Magnetic moments of Hf3Ni4Ge2Si2 (Immm)

The starting structure is that of Hf3Cu4Si4 (Immm), with Cu replaced by Ni, and the Si on one of its sites replaced by Ge.

Method
VASP relaxed the atoms and the lattice in PBE, with PBE PAW potentials (Si, Ni_pv, Ge_d, Hf_pv), a 520 eV cutoff, Gaussian smearing of 0.1 eV and 7×7×7 k-points along the computed cell's own vectors. The spins are collinear and spin–orbit coupling is left out, so no moment has an orbital part. An atom's moment is the part within a sphere round it, so the atoms' moments needn't add up to the cell's.

Computing times, on virtual CPUs of a shared server
Method | k-points | Work | Runs | Total CPU time
PBE (VASP) | 7×7×7 | 1 cell of 11 atoms, relaxed | 6 | 5.1 h
A total includes any relaxation, mostly from another method's geometry, and further runs for band edges, spin states, other properties or references, whose cells and meshes can differ.

The PBE formation energy is against the pure elements, each relaxed by the same method, and has no fitted corrections. In a test on known compounds, such values lay typically 0.05 eV per atom from measured enthalpies, and over 0.18 in one case of ten. It doesn't show whether the crystal is stable against other compounds.

Structure
The crystal is orthorhombic, Immm (No. 71), with a = 3.865 Å, b = 6.441 Å, c = 12.800 Å. These and the sites are of the conventional cell, and the computed one has 11 atoms.

Element | Site | Position | Spin moment in PBE (μB)
Si | 4i | 0, 0, 0.2865 | 0.00
Ni | 8l | 0, 0.3008, 0.1806 | 0.00
Ge | 4g | 0, 0.2010, 0 | 0.00
Hf | 4j | 1/2, 0, 0.1288 | 0.00
Hf | 2c | 0, 0, 1/2 | 0.00

Results
Net spin moment of the 11-atom cell: PBE gives 0.00 μB
Formation energy: PBE gives −0.781 eV/atom
Volume: PBE gives 14.48 Å³ per atom

In PBE the state given has no atom with a moment of 0.1 μB or more, and no gap or one of under 0.1 eV. Its spins started with sizes of 1.5 μB on Ni. The crystal was first relaxed from a start with parallel spins, and two other patterns of signs were then tried at that geometry. Both ended with much the same moments as the first. An order that wasn't tried may lie lower. The relaxation kept the symmetry of the atoms and their starting spins. Any distortions of under 0.02 Å were then averaged out.